Relaxed structures: WMo3Ir2Pt2

A uniaxial stress strained WMo3Ir2Pt2 along [010]. Positive strain is tensile. Indices refer to the conventional cell of the ordered crystal (Pmm2). The atoms and the rest of the lattice relaxed, so that the only stress is the imposed one.

WMo3Ir2Pt2 (Pmm2), +1.2% uniaxial strain along [010], relaxed in PBEsol (VASP):
{"group": "Pmm2", "cell": {"a": 4.421, "b": 5.536, "c": 4.846}, "sites": [["Ir", "2h", 0.5, 0.2508, 0.6707], ["Mo", "1b", 0, 0.5, 0.8333], ["Mo", "1c", 0.5, 0, 0.1688], ["Mo", "1d", 0.5, 0.5, 0.1676], ["Pt", "2g", 0, 0.2504, 0.3292], ["W", "1a", 0, 0, 0.8304]]}

WMo3Ir2Pt2 (Pmm2), +2.4% uniaxial strain along [010], relaxed in PBEsol (VASP):
{"group": "Pmm2", "cell": {"a": 4.41, "b": 5.602, "c": 4.83}, "sites": [["Ir", "2h", 0.5, 0.2508, 0.6716], ["Mo", "1b", 0, 0.5, 0.8328], ["Mo", "1c", 0.5, 0, 0.1692], ["Mo", "1d", 0.5, 0.5, 0.1679], ["Pt", "2g", 0, 0.2503, 0.3284], ["W", "1a", 0, 0, 0.83]]}

WMo3Ir2Pt2 (Pmm2), +3.6% uniaxial strain along [010], relaxed in PBEsol (VASP):
{"group": "Pmm2", "cell": {"a": 4.398, "b": 5.667, "c": 4.814}, "sites": [["Ir", "2h", 0.5, 0.2508, 0.6725], ["Mo", "1b", 0, 0.5, 0.8322], ["Mo", "1c", 0.5, 0, 0.1695], ["Mo", "1d", 0.5, 0.5, 0.1683], ["Pt", "2g", 0, 0.2503, 0.3277], ["W", "1a", 0, 0, 0.8297]]}

WMo3Ir2Pt2 (Pmm2), +3.6% uniaxial strain along [010], other dimensions held, relaxed in PBEsol (VASP):
{"group": "Pmm2", "cell": {"a": 4.433, "b": 5.667, "c": 4.86}, "sites": [["Ir", "2h", 0.5, 0.2508, 0.6724], ["Mo", "1b", 0, 0.5, 0.8326], ["Mo", "1c", 0.5, 0, 0.169], ["Mo", "1d", 0.5, 0.5, 0.168], ["Pt", "2g", 0, 0.2502, 0.3279], ["W", "1a", 0, 0, 0.8298]]}
